Relaxed structures: Hf2CoNiSi2

One point defect at a time was put into Hf2CoNiSi2: Ni-on-Si antisite (next to 3 Co and 1 Ni); Co vacancy. The perfect cell has 24 atoms. Its lattice was held, and the atoms relaxed.

A neutral Ni-on-Si antisite (next to 3 Co and 1 Ni) in Hf2CoNiSi2 (R3m), 24-atom cell, spin-polarized, relaxed in r2SCAN:
{"group": "R3m", "cell": {"a": 8.155, "c": 19.908}, "sites": [["Co", "3a", 0, 0, 0.4994], ["Co", "9b", 0.0146, 0.5073, 0.5005], ["Hf", "3a", 0, 0, 0.1298], ["Hf", "3a", 0, 0, 0.6245], ["Hf", "9b", 0.0121, 0.506, 0.1231], ["Hf", "9b", 0.1671, 0.3341, 0.9591], ["Ni", "3a", 0, 0, 0.0046], ["Ni", "3a", 0, 0, 0.8723], ["Ni", "9b", 0.0013, 0.5006, 0.9987], ["Si", "3a", 0, 0, 0.3734], ["Si", "9b", 0, 0.5, 0.3754], ["Si", "9b", 0.1687, 0.3374, 0.2086]]}

A neutral Ni-on-Si antisite (next to 3 Co and 1 Ni) in Hf2CoNiSi2 (R3m), 24-atom cell, spin-polarized, relaxed in PBEsol:
{"group": "R3m", "cell": {"a": 8.113, "c": 19.818}, "sites": [["Co", "3a", 0, 0, 0.4989], ["Co", "9b", 0.0059, 0.503, 0.5004], ["Hf", "3a", 0, 0, 0.1282], ["Hf", "3a", 0, 0, 0.6243], ["Hf", "9b", 0.0009, 0.5004, 0.6253], ["Hf", "9b", 0.0063, 0.5032, 0.1239], ["Ni", "3a", 0, 0, 0.0037], ["Ni", "3a", 0, 0, 0.8738], ["Ni", "9b", 0.0012, 0.5006, 0.9989], ["Si", "3a", 0, 0, 0.3739], ["Si", "9b", 0.0022, 0.5011, 0.3754], ["Si", "9b", 0.1681, 0.3361, 0.2084]]}

A neutral Co vacancy in Hf2CoNiSi2 (R3m), 24-atom cell, spin-polarized, relaxed in r2SCAN:
{"group": "R3m", "cell": {"a": 8.155, "c": 19.908}, "sites": [["Co", "9b", 0.0035, 0.5017, 0.9989], ["Hf", "3a", 0, 0, 0.1138], ["Hf", "3a", 0, 0, 0.623], ["Hf", "9b", 0.0079, 0.504, 0.1253], ["Hf", "9b", 0.0298, 0.5149, 0.6295], ["Ni", "3a", 0, 0, 0.4997], ["Ni", "9b", 0.1687, 0.3373, 0.8338], ["Si", "3a", 0, 0, 0.3691], ["Si", "3a", 0, 0, 0.8688], ["Si", "9b", 0.0135, 0.5068, 0.8775], ["Si", "9b", 0.0204, 0.5102, 0.3771]]}

A neutral Co vacancy in Hf2CoNiSi2 (R3m), 24-atom cell, spin-polarized, relaxed in PBEsol:
{"group": "R3m", "cell": {"a": 8.113, "c": 19.818}, "sites": [["Co", "9b", 0.0033, 0.5017, 0.9993], ["Hf", "3a", 0, 0, 0.1114], ["Hf", "3a", 0, 0, 0.6224], ["Hf", "9b", 0.0096, 0.5048, 0.1255], ["Hf", "9b", 0.0333, 0.5167, 0.6302], ["Ni", "3a", 0, 0, 0.4999], ["Ni", "9b", 0.1687, 0.3373, 0.8338], ["Si", "3a", 0, 0, 0.3661], ["Si", "3a", 0, 0, 0.8678], ["Si", "9b", 0.0177, 0.5089, 0.8782], ["Si", "9b", 0.0228, 0.5114, 0.3774]]}
